Relaxed structures: WMo2S2Te4

In WMo2S2Te4, every Mo atom was replaced by Ti, Nb or Ta. Each began in the structure of WMo2S2Te4, and the atoms and the lattice relaxed within its symmetry.

WTi2S2Te4 (P3m1), relaxed in rev-vdW-DF2 (VASP):
{"group": "P3m1", "cell": {"a": 3.433, "c": 21.059}, "sites": [["S", "1b", "1/3", "2/3", 0.0722], ["S", "1b", "1/3", "2/3", 0.9305], ["Te", "1a", 0, 0, 0.5955], ["Te", "1a", 0, 0, 0.7769], ["Te", "1b", "1/3", "2/3", 0.2522], ["Te", "1b", "1/3", "2/3", 0.4337], ["Ti", "1a", 0, 0, 0.3431], ["Ti", "1b", "1/3", "2/3", 0.6862], ["W", "1a", 0, 0, 0.0014]]}

WNb2S2Te4 (P3m1), unstable to distortion according to a learned potential, relaxed in rev-vdW-DF2 (VASP):
{"group": "P3m1", "cell": {"a": 3.426, "c": 21.196}, "sites": [["Nb", "1a", 0, 0, 0.3458], ["Nb", "1b", "1/3", "2/3", 0.6841], ["S", "1b", "1/3", "2/3", 0.0713], ["S", "1b", "1/3", "2/3", 0.93], ["Te", "1a", 0, 0, 0.5917], ["Te", "1a", 0, 0, 0.777], ["Te", "1b", "1/3", "2/3", 0.2528], ["Te", "1b", "1/3", "2/3", 0.4382], ["W", "1a", 0, 0, 0.0007]]}

WTa2S2Te4 (P3m1), unstable to distortion according to a learned potential, relaxed in rev-vdW-DF2 (VASP):
{"group": "P3m1", "cell": {"a": 3.439, "c": 21.052}, "sites": [["S", "1b", "1/3", "2/3", 0.0713], ["S", "1b", "1/3", "2/3", 0.9295], ["Ta", "1a", 0, 0, 0.3472], ["Ta", "1b", "1/3", "2/3", 0.683], ["Te", "1a", 0, 0, 0.5906], ["Te", "1a", 0, 0, 0.7761], ["Te", "1b", "1/3", "2/3", 0.254], ["Te", "1b", "1/3", "2/3", 0.4396], ["W", "1a", 0, 0, 0.0004]]}

WTi2S2Te4 (P3m1), held on the lattice of WMo2S2Te4, relaxed in r2SCAN+D3(BJ) (VASP):
{"group": "P3m1", "cell": {"a": 3.392, "c": 21.038}, "sites": [["S", "1b", "1/3", "2/3", 0.0725], ["S", "1b", "1/3", "2/3", 0.9309], ["Te", "1a", 0, 0, 0.5961], ["Te", "1a", 0, 0, 0.7765], ["Te", "1b", "1/3", "2/3", 0.2522], ["Te", "1b", "1/3", "2/3", 0.4327], ["Ti", "1a", 0, 0, 0.3426], ["Ti", "1b", "1/3", "2/3", 0.6864], ["W", "1a", 0, 0, 0.0018]]}

WTi2S2Te4 (P3m1), held on the lattice of WMo2S2Te4, relaxed in rev-vdW-DF2 (VASP):
{"group": "P3m1", "cell": {"a": 3.396, "c": 21.016}, "sites": [["S", "1b", "1/3", "2/3", 0.0732], ["S", "1b", "1/3", "2/3", 0.9301], ["Te", "1a", 0, 0, 0.5943], ["Te", "1a", 0, 0, 0.7782], ["Te", "1b", "1/3", "2/3", 0.2506], ["Te", "1b", "1/3", "2/3", 0.4347], ["Ti", "1a", 0, 0, 0.3431], ["Ti", "1b", "1/3", "2/3", 0.6859], ["W", "1a", 0, 0, 0.0017]]}
